Relaxed structures: NbCu

In NbCu, every Nb atom was replaced by Mo, Ta or W. Each began in the structure of NbCu, and the atoms and the lattice relaxed within its symmetry.

NbCu (R-3m), unstable to distortion according to a learned potential, relaxed in r2SCAN (VASP):
{"group": "R-3m", "cell": {"a": 2.737, "c": 14.051}, "sites": [["Cu", "3b", 0, 0, 0.5], ["Nb", "3a", 0, 0, 0]]}

NbCu (R-3m), unstable to distortion according to a learned potential, relaxed in PBEsol (CP2K):
{"group": "R-3m", "cell": {"a": 2.739, "c": 13.925}, "sites": [["Cu", "3b", 0, 0, 0.5], ["Nb", "3a", 0, 0, 0]]}

MoCu (R-3m), unstable to distortion according to a learned potential, relaxed in PBE (VASP):
{"group": "R-3m", "cell": {"a": 2.675, "c": 13.77}, "sites": [["Cu", "3b", 0, 0, 0.5], ["Mo", "3a", 0, 0, 0]]}

MoCu (R-3m), unstable to distortion according to a learned potential, relaxed in PBEsol (CP2K):
{"group": "R-3m", "cell": {"a": 2.653, "c": 13.598}, "sites": [["Cu", "3b", 0, 0, 0.5], ["Mo", "3a", 0, 0, 0]]}

TaCu (R-3m), relaxed in r2SCAN (VASP):
{"group": "R-3m", "cell": {"a": 2.781, "c": 13.772}, "sites": [["Cu", "3b", 0, 0, 0.5], ["Ta", "3a", 0, 0, 0]]}

WCu (R-3m), unstable to distortion according to a learned potential, relaxed in r2SCAN (VASP):
{"group": "R-3m", "cell": {"a": 2.687, "c": 13.564}, "sites": [["Cu", "3b", 0, 0, 0.5], ["W", "3a", 0, 0, 0]]}

WCu (R-3m), unstable to distortion according to a learned potential, relaxed in PBE (VASP):
{"group": "R-3m", "cell": {"a": 2.708, "c": 13.667}, "sites": [["Cu", "3b", 0, 0, 0.5], ["W", "3a", 0, 0, 0]]}

MoCu (R-3m), held on the lattice of NbCu, relaxed in r2SCAN (VASP):
{"group": "R-3m", "cell": {"a": 2.737, "c": 14.051}, "sites": [["Cu", "3b", 0, 0, 0.5], ["Mo", "3a", 0, 0, 0]]}

MoCu (R-3m), held on the lattice of NbCu, relaxed in PBE (VASP):
{"group": "R-3m", "cell": {"a": 2.759, "c": 14.125}, "sites": [["Cu", "3b", 0, 0, 0.5], ["Mo", "3a", 0, 0, 0]]}

MoCu (R-3m), held on the lattice of NbCu, relaxed in PBEsol (CP2K):
{"group": "R-3m", "cell": {"a": 2.739, "c": 13.925}, "sites": [["Cu", "3b", 0, 0, 0.5], ["Mo", "3a", 0, 0, 0]]}
